Relaxed structures: Ti2CN

A uniaxial stress strained Ti2CN along [1-100]. Positive strain is tensile. Indices refer to the conventional cell of the ordered crystal (R-3m). On the cubic axes of the simpler crystal in which C and N aren't told apart, [1-100] is of the type <211>. The atoms and the rest of the lattice relaxed, so that the only stress is the imposed one.

Ti2CN (R-3m), -2.4% uniaxial strain along [1-100], relaxed in PBE (VASP):
{"group": "C2/m", "cell": {"a": 5.126, "b": 3.047, "c": 5.279, "beta": 109.01}, "sites": [["C", "2a", 0, 0, 0], ["N", "2d", 0, 0.5, 0.5], ["Ti", "4i", 0.2483, 0.5, 0.2477]]}

Ti2CN (R-3m), -1.2% uniaxial strain along [1-100], relaxed in PBE (VASP):
{"group": "C2/m", "cell": {"a": 5.189, "b": 3.04, "c": 5.27, "beta": 109.2}, "sites": [["C", "2a", 0, 0, 0], ["N", "2d", 0, 0.5, 0.5], ["Ti", "4i", 0.2487, 0.5, 0.2478]]}

Ti2CN (R-3m), +1.2% uniaxial strain along [1-100], relaxed in PBE (VASP):
{"group": "C2/m", "cell": {"a": 5.315, "b": 3.025, "c": 5.258, "beta": 109.69}, "sites": [["C", "2a", 0, 0, 0], ["N", "2d", 0, 0.5, 0.5], ["Ti", "4i", 0.2499, 0.5, 0.2479]]}

Ti2CN (R-3m), +2.4% uniaxial strain along [1-100], relaxed in PBE (VASP):
{"group": "C2/m", "cell": {"a": 5.378, "b": 3.018, "c": 5.256, "beta": 109.99}, "sites": [["C", "2a", 0, 0, 0], ["N", "2d", 0, 0.5, 0.5], ["Ti", "4i", 0.2494, 0, 0.752]]}

Ti2CN (R-3m), +2.4% uniaxial strain along [1-100], other dimensions held, relaxed in PBE (VASP):
{"group": "C2/m", "cell": {"a": 5.378, "b": 3.032, "c": 5.277, "beta": 109.86}, "sites": [["C", "2a", 0, 0, 0], ["N", "2d", 0, 0.5, 0.5], ["Ti", "4i", 0.2497, 0, 0.7522]]}
